Relaxed structures: Ba3In2Bi4

Films of Ba3In2Bi4 with (010) faces were cut to different thicknesses. Each has the bulk's composition, and bare surfaces. Indices refer to the conventional cell of the ordered crystal (C2/m). The in-plane lattice was held at the bulk's, and all atoms relaxed.

The (010) surface of Ba3In2Bi4 (C2/m), 4.9 Å film, relaxed in r2SCAN:
18
Lattice="17.2584 0.0367 0 -1.2938 8.3034 0 0 0 15.4618" pbc="T T F"
Ba 7.982 4.17 6.189
In 2.446 1.69 6.495
Bi 4.486 3.87 6.458
Bi 11.479 4.47 6.458
In 13.519 6.65 6.495
Ba 11.369 0.597 6.575
Ba 4.596 7.743 6.575
Bi -0.401 2.678 7.24
Bi 16.366 5.662 7.24
Bi 8.383 1.492 8.222
Bi 7.581 6.848 8.222
Ba 13.872 3.609 8.887
Ba 2.093 4.731 8.887
Bi 3.496 0.3 9.003
In 5.537 2.48 8.967
In 10.428 5.86 8.967
Bi 12.468 8.04 9.003
Ba 0 0 9.273

The (010) surface of Ba3In2Bi4 (C2/m), 4.9 Å film, relaxed in PBEsol:
18
Lattice="16.8898 0.0016 0 -1.2825 8.0587 0 0 0 15.4618" pbc="T T F"
Ba 7.804 4.03 6.018
Bi 4.367 3.669 6.333
Bi 11.24 4.392 6.333
Ba 11.211 0.435 6.573
In 2.283 1.528 6.584
In 13.325 6.532 6.584
Ba 4.396 7.626 6.573
Bi 16.355 2.528 7.232
Bi -0.747 5.532 7.232
Bi 8.339 1.504 8.23
Bi 7.268 6.556 8.23
In 5.521 2.502 8.878
Ba 13.482 3.597 8.889
Ba 2.125 4.463 8.889
In 10.086 5.558 8.878
Bi 3.437 0.361 9.129
Bi 12.171 7.699 9.129
Ba 0 0 9.444

The (010) surface of Ba3In2Bi4 (C2/m), 7.4 Å film, relaxed in r2SCAN:
27
Lattice="17.2584 0.0367 0 -1.2938 8.3034 0 0 0 17.9236" pbc="T T F"
In 2.592 2.035 6.21
In 13.373 6.305 6.21
Bi 11.52 3.914 6.457
Bi 4.445 4.426 6.457
Ba 11.513 0.288 6.736
Bi -0.296 2.72 6.688
Ba 7.982 4.17 6.677
Bi 16.261 5.62 6.688
Ba 4.452 8.052 6.736
Ba 0 0 8.962
Bi 3.314 0.606 8.962
Bi 7.817 1.574 8.962
In 5.195 3.047 8.962
Ba 14.208 3.517 8.962
Ba 1.757 4.823 8.962
In 10.769 5.293 8.962
Bi 8.147 6.767 8.962
Bi 12.65 7.734 8.962
Ba 11.513 0.288 11.188
Bi -0.296 2.72 11.236
Ba 7.982 4.17 11.246
Bi 16.261 5.62 11.236
Ba 4.452 8.052 11.188
Bi 11.52 3.914 11.467
Bi 4.445 4.426 11.467
In 2.592 2.035 11.713
In 13.373 6.305 11.713

The (010) surface of Ba3In2Bi4 (C2/m), 7.4 Å film, relaxed in PBEsol:
27
Lattice="16.8898 0.0016 0 -1.2825 8.0587 0 0 0 17.9236" pbc="T T F"
In 2.493 1.833 6.257
In 13.114 6.227 6.257
Bi 11.267 3.857 6.429
Bi 4.341 4.203 6.429
Ba 7.804 4.03 6.633
Bi -0.363 2.59 6.705
Bi 15.971 5.47 6.705
Ba 11.162 0.275 6.767
Ba 4.445 7.785 6.767
Ba 0 0 8.962
Bi 3.293 0.479 8.962
Bi 7.801 1.533 8.962
In 5.144 2.943 8.962
Ba 13.859 3.443 8.962
Ba 1.748 4.617 8.962
In 10.463 5.117 8.962
Bi 7.807 6.527 8.962
Bi 12.315 7.581 8.962
Ba 11.162 0.275 11.157
Bi -0.363 2.59 11.218
Bi 15.971 5.47 11.218
Ba 4.445 7.785 11.157
Ba 7.804 4.03 11.291
Bi 11.267 3.857 11.494
Bi 4.341 4.203 11.494
In 2.493 1.833 11.667
In 13.114 6.227 11.667

The (010) surface of Ba3In2Bi4 (C2/m), 9.8 Å film, relaxed in r2SCAN:
36
Lattice="17.2584 0.0367 0 -1.2938 8.3034 0 0 0 20.3854" pbc="T T F"
In 2.46 1.885 6.363
Bi 16.836 2.705 6.374
Bi 4.389 4.174 6.422
Bi 11.576 4.166 6.422
Bi -0.872 5.635 6.374
In 13.505 6.455 6.363
Ba 7.982 4.17 6.558
Ba 11.135 0.639 6.935
Ba 4.83 7.701 6.935
Ba 0 0 8.842
In 5.282 2.754 8.826
In 10.682 5.586 8.826
Bi 8.038 1.644 8.876
Ba 14.379 3.655 8.942
Ba 1.586 4.685 8.942
Bi 7.926 6.696 8.876
Bi 3.554 0.18 8.987
Bi 12.41 8.16 8.987
Ba 10.862 0.552 11.443
Bi 4.428 3.99 11.398
Bi 11.537 4.35 11.398
Ba 5.103 7.788 11.443
Bi -0.056 2.526 11.509
Ba 7.982 4.17 11.543
Bi 16.021 5.814 11.509
In 2.7 1.416 11.56
In 13.265 6.924 11.56
Ba 14.106 3.567 13.451
Ba 1.859 4.773 13.451
Ba 0 0 13.828
Bi 13.665 0.041 13.963
Bi 8.404 1.501 14.011
In 5.523 2.285 14.022
In 10.442 6.055 14.022
Bi 7.56 6.839 14.011
Bi 2.299 8.299 13.963

The (010) surface of Ba3In2Bi4 (C2/m), 9.8 Å film, relaxed in PBEsol:
36
Lattice="16.8898 0.0016 0 -1.2825 8.0587 0 0 0 20.3854" pbc="T T F"
In 2.399 1.668 6.347
In 13.209 6.393 6.347
Bi 4.283 4.02 6.377
Ba 7.804 4.03 6.433
Bi 11.324 4.041 6.377
Bi 16.409 2.546 6.482
Bi -0.801 5.514 6.482
Ba 10.988 0.529 6.864
Ba 4.619 7.531 6.864
Bi 8.008 1.604 8.822
In 5.216 2.69 8.79
In 10.391 5.37 8.79
Bi 7.599 6.457 8.822
Ba 0 0 8.919
Bi 3.457 0.159 9.027
Ba 14.009 3.616 8.973
Ba 1.598 4.445 8.973
Bi 12.15 7.901 9.027
Ba 10.684 0.416 11.413
Bi 4.346 3.871 11.359
Bi 11.261 4.189 11.359
Ba 4.923 7.644 11.413
Ba 7.804 4.03 11.466
In 2.587 1.34 11.595
Bi -0.204 2.426 11.563
Bi 15.811 5.634 11.563
In 13.02 6.72 11.595
Ba 13.705 3.503 13.521
Ba 1.902 4.558 13.521
Bi 8.285 1.485 13.903
Bi 7.323 6.575 13.903
Ba 0 0 13.952
Bi 3.52 0.01 14.008
In 5.405 2.363 14.038
In 10.202 5.698 14.038
Bi 12.087 8.05 14.008
